Relaxed structures: V3RuCo2Si3

Films of V3RuCo2Si3 with (100) faces were cut to different thicknesses. Each has the bulk's composition, and bare surfaces. Indices refer to the conventional cell of the ordered crystal (Imm2). The in-plane lattice was held at the bulk's, and all atoms relaxed.

The (100) surface of V3RuCo2Si3 (Imm2), 3.9 Å film, relaxed in PBEsol (VASP):
18
Lattice="5.4138 0 0 0 11.9169 0 0 0 14.931" pbc="T T F"
Si 1.429 3.874 6.429
Ru 2.805 5.958 6.421
Si 1.429 8.042 6.429
V 4.174 3.795 6.498
V 4.174 8.122 6.498
V 1.168 0 6.64
Co 2.66 1.938 6.727
Co 2.66 9.979 6.727
Si 3.862 0 6.769
Co 5.367 4.021 8.204
Si 1.155 5.958 8.162
Co 5.367 7.896 8.204
V 3.875 5.958 8.291
V 1.467 2.164 8.433
V 1.467 9.753 8.433
Ru 0.098 0 8.51
Si 4.136 2.084 8.502
Si 4.136 9.833 8.502

The (100) surface of V3RuCo2Si3 (Imm2), 5.8 Å film, relaxed in PBEsol (VASP):
27
Lattice="5.4138 0 0 0 11.9169 0 0 0 16.8619" pbc="T T F"
V 1.421 0 6.395
Si 1.362 3.877 6.498
Si 1.362 8.04 6.498
Si 3.969 0 6.572
V 4.048 3.835 6.572
Ru 2.701 5.958 6.555
V 4.048 8.082 6.572
Co 2.707 1.942 6.653
Co 2.707 9.975 6.653
Ru 0.219 0 8.431
Si 4.128 1.963 8.431
V 1.437 2.119 8.431
Co 5.337 3.983 8.431
Si 1.191 5.958 8.431
V 3.929 5.958 8.431
Co 5.337 7.934 8.431
V 1.437 9.797 8.431
Si 4.128 9.954 8.431
Co 2.707 1.942 10.209
Co 2.707 9.975 10.209
Si 3.969 0 10.29
V 4.048 3.835 10.29
Ru 2.701 5.958 10.307
V 4.048 8.082 10.29
Si 1.362 3.877 10.364
Si 1.362 8.04 10.364
V 1.421 0 10.467

The (100) surface of V3RuCo2Si3 (Imm2), 7.7 Å film, relaxed in PBEsol (VASP):
36
Lattice="5.4138 0 0 0 11.9169 0 0 0 18.7929" pbc="T T F"
V 1.402 0 6.394
V 4.076 3.791 6.536
Si 1.391 3.888 6.5
Ru 2.765 5.958 6.511
Si 1.391 8.029 6.5
V 4.076 8.126 6.536
Si 3.905 0 6.625
Co 2.668 1.949 6.693
Co 2.668 9.968 6.693
V 4.032 5.958 8.314
Ru 0.139 0 8.399
V 1.395 2.102 8.439
Co 5.354 3.995 8.399
Si 1.267 5.958 8.403
Co 5.354 7.922 8.399
V 1.395 9.815 8.439
Si 4.078 1.982 8.498
Si 4.078 9.935 8.498
Si 1.371 3.976 10.295
Si 1.371 7.941 10.295
Si 3.974 0 10.39
Co 2.647 1.964 10.394
V 4.102 3.856 10.354
Ru 2.846 5.958 10.394
V 4.102 8.061 10.354
Co 2.647 9.953 10.394
V 1.325 0 10.478
Co 5.375 4.01 12.1
Co 5.375 7.907 12.1
Si 1.198 5.958 12.168
Ru 0.058 0 12.282
Si 4.097 2.071 12.293
V 1.369 2.168 12.257
V 1.369 9.749 12.257
Si 4.097 9.846 12.293
V 4.109 5.958 12.399
